Computed properties of In2GaAl2Sb5 (R3m)

The starting structure is that of InSb (F-43m), with 1/5 of the In replaced by Ga and 2/5 of the In replaced by Al in one ordered arrangement.

We optimised the atoms and lattice with plane-wave PBE in VASP, keeping the symmetry. For comparison we relaxed it with the machine-learned potential PET-MAD-S 1.6.

Computing times, on virtual CPUs of a shared server
Method | k-points | One run
PBE (VASP) | 6×6×6 | 4.4 min on 2 CPUs
PET-MAD-S 1.6 | n/a | 1.2 s on 1 CPU
One run is the wall time to compute the 10-atom cell from scratch, at fixed geometry with those k-points, plus any analysis of its bands, orbitals and charges, which differs between methods.

The crystal is trigonal, R3m (No. 160, hexagonal axes), with a = 4.520 Å, c = 55.343 Å. Its sites are Al 3a (0, 0, 0.8027), 3a (0, 0, 0.5975); Ga 3a (0, 0, 0.2001); In 3a (0, 0, 0.9978), 3a (0, 0, 0.4017); Sb 3a (0, 0, 0.1512), 3a (0, 0, 0.5487), 3a (0, 0, 0.9460), 3a (0, 0, 0.3502), 3a (0, 0, 0.7541). Al has 4 Sb at 2.69 to 2.74 Å; In has 4 Sb at 2.81 to 2.87 Å; Ga has 4 Sb at 2.70 to 2.74 Å.

Formation energy (eV/atom): PBE gives −0.126, PET-MAD-S 1.6 gives −0.231
Volume per atom (Å³): PBE gives 32.64, PET-MAD-S 1.6 gives 31.53
Bulk modulus (GPa): PET-MAD-S 1.6 gives 47
Highest TO phonon at Γ (cm⁻¹): PBE gives 306, PET-MAD-S 1.6 gives 317

It has no band gap in PBE.

At 0 K, PBE finds no imaginary vibration at the zone centre.